Relaxed structures: Zr2InN

In Zr2InN, one In atom in 8 was replaced by Zn or Ge. All runs used one cell of 32 atoms, in which the atoms and the lattice relaxed.

Zn substituting for In in Zr2InN (P63/mmc), 1 in 8, relaxed in PBEsol (VASP):
{"group": "P-6m2", "cell": {"a": 6.532, "c": 14.677}, "sites": [["In", "1d", "1/3", "2/3", 0.5], ["In", "3j", 0.0019, 0.501, 0], ["In", "3k", 0.3335, 0.1668, 0.5], ["N", "2i", "2/3", "1/3", 0.2469], ["N", "6n", 0.1667, 0.3334, 0.2484], ["Zn", "1a", 0, 0, 0], ["Zr", "2g", 0, 0, 0.3324], ["Zr", "2h", "1/3", "2/3", 0.1656], ["Zr", "6n", 0.3305, 0.1653, 0.1643], ["Zr", "6n", 0.5004, 0.0007, 0.3324]]}

Ge substituting for In in Zr2InN (P63/mmc), 1 in 8, relaxed in PBEsol (VASP):
{"group": "P-6m2", "cell": {"a": 6.512, "c": 14.694}, "sites": [["Ge", "1a", 0, 0, 0], ["In", "1d", "1/3", "2/3", 0.5], ["In", "3j", 0.0052, 0.5026, 0], ["In", "3k", 0.3341, 0.167, 0.5], ["N", "2i", "2/3", "1/3", 0.2472], ["N", "6n", 0.1658, 0.3316, 0.2482], ["Zr", "2g", 0, 0, 0.3325], ["Zr", "2h", "1/3", "2/3", 0.1654], ["Zr", "6n", 0.331, 0.1655, 0.1619], ["Zr", "6n", 0.5004, 0.0008, 0.332]]}
